CuFeHf2O6 (R3)

This crystal was built from CuFeZr2O6 (R3; itself made from NiTiO3 by substitution) by replacing Zr by Hf.

Method
Structure relaxed by PBE in our DFT code. Also run on that structure: the hybrid HSE06 (our DFT code) and LDA+U (VASP; U = 5.3 eV on Fe d, U = 7 eV on Cu d).

Computing times, on virtual CPUs of a shared Intel Xeon (Granite Rapids) server
Method | k-points | One run
PBE (our DFT code) | 6×6×6 | 86 s on 4 CPUs
LDA+U (VASP) | 6×6×6 | not given
r2SCAN+rVV10 (VASP) | 6×6×6 | not given
HSE06 (our DFT code) | 4×4×4 | 1.8 min on 8 CPUs
One run is the wall time to compute the 10-atom cell from scratch, at fixed geometry with those k-points, plus any analysis of its bands, orbitals and charges, which differs between methods.

Bulk CuFeHf2O6 was computed with parallel spins. At its relaxed geometry under PBE, the lower of two antiparallel starts ends within 15 meV per magnetic atom, so the true order is left open.

Structure
{"space_group": "R3 (No. 146, hexagonal axes)", "abc_angstrom": [5.389, 5.389, 14.266], "angles": [90, 90, 120], "sites": [["O", "9b", 0.3052, 0.0274, 0.2534], ["O", "9b", 0.6532, 0.0062, 0.0939], ["Fe", "3a", 0, 0, 0.3567], ["Cu", "3a", 0, 0, 0.604], ["Hf", "3a", 0, 0, 0.1472], ["Hf", "3a", 0, 0, 0.8504]]}

Hf has 6 O at 2.03 to 2.19 Å; Fe has 6 O at 2.04 to 2.16 Å; Cu has 3 O at 2.04 Å.

Properties
Property | PBE | HSE06 | LDA+U
Band gap (eV) | 0.19 | 1.43 | 1.21
Formation energy (eV/atom) | −2.262 | n/a | n/a
Spin moment per atom (μB) | 0.50 | 0.50 | 0.50
Volume per atom (Å³) | 11.96 | n/a | n/a
Highest TO phonon at Γ (cm⁻¹) | 626 | n/a | n/a

The PBE gap is so narrow that the bands may be crossed or inverted.

Stability
At 0 K, PBE finds no imaginary vibration at the zone centre.